Relaxed structures: IrO2

Biaxial strain was applied to IrO2 in the (001) plane. Positive strain is tensile. The atoms and the rest of the lattice relaxed, so that the only stress is the imposed one.

IrO2 (Pa-3), -3% biaxial strain in the (001) plane, relaxed in r2SCAN (VASP):
{"group": "Pbca", "cell": {"a": 4.755, "b": 4.755, "c": 5.051}, "sites": [["Ir", "4a", 0, 0, 0], ["O", "8c", 0.1459, 0.6469, 0.8448]]}

IrO2 (Pa-3), -3% biaxial strain in the (001) plane, relaxed in PBEsol (VASP):
{"group": "Pbca", "cell": {"a": 4.73, "b": 4.73, "c": 5.029}, "sites": [["Ir", "4a", 0, 0, 0], ["O", "8c", 0.1454, 0.6463, 0.845]]}

IrO2 (Pa-3), -1.5% biaxial strain in the (001) plane, relaxed in r2SCAN (VASP):
{"group": "Pbca", "cell": {"a": 4.829, "b": 4.829, "c": 4.974}, "sites": [["Ir", "4a", 0, 0, 0], ["O", "8c", 0.1484, 0.6489, 0.8472]]}

IrO2 (Pa-3), -1.5% biaxial strain in the (001) plane, relaxed in PBEsol (VASP):
{"group": "Pbca", "cell": {"a": 4.803, "b": 4.803, "c": 4.95}, "sites": [["Ir", "4a", 0, 0, 0], ["O", "8c", 0.1479, 0.6484, 0.8475]]}

IrO2 (Pa-3), +1.5% biaxial strain in the (001) plane, relaxed in r2SCAN (VASP):
{"group": "Pbca", "cell": {"a": 4.834, "b": 4.976, "c": 4.976}, "sites": [["Ir", "4a", 0, 0, 0], ["O", "8c", 0.1488, 0.6529, 0.8478]]}

IrO2 (Pa-3), +1.5% biaxial strain in the (001) plane, relaxed in PBEsol (VASP):
{"group": "Pbca", "cell": {"a": 4.808, "b": 4.95, "c": 4.95}, "sites": [["Ir", "4a", 0, 0, 0], ["O", "8c", 0.1484, 0.6527, 0.848]]}

IrO2 (Pa-3), +3% biaxial strain in the (001) plane, relaxed in r2SCAN (VASP):
{"group": "Pbca", "cell": {"a": 4.77, "b": 5.049, "c": 5.049}, "sites": [["Ir", "4a", 0, 0, 0], ["O", "8c", 0.1473, 0.6551, 0.8466]]}

IrO2 (Pa-3), +3% biaxial strain in the (001) plane, relaxed in PBEsol (VASP):
{"group": "Pbca", "cell": {"a": 4.743, "b": 5.023, "c": 5.023}, "sites": [["Ir", "4a", 0, 0, 0], ["O", "8c", 0.1469, 0.6548, 0.8466]]}

IrO2 (Pa-3), +3% biaxial strain in the (001) plane, other dimensions held, relaxed in r2SCAN (VASP):
{"group": "Pbca", "cell": {"a": 4.902, "b": 5.049, "c": 5.049}, "sites": [["Ir", "4a", 0, 0, 0], ["O", "8c", 0.1508, 0.6545, 0.8464]]}

IrO2 (Pa-3), +3% biaxial strain in the (001) plane, other dimensions held, relaxed in PBEsol (VASP):
{"group": "Pbca", "cell": {"a": 4.876, "b": 5.023, "c": 5.023}, "sites": [["Ir", "4a", 0, 0, 0], ["O", "8c", 0.1507, 0.6543, 0.8464]]}
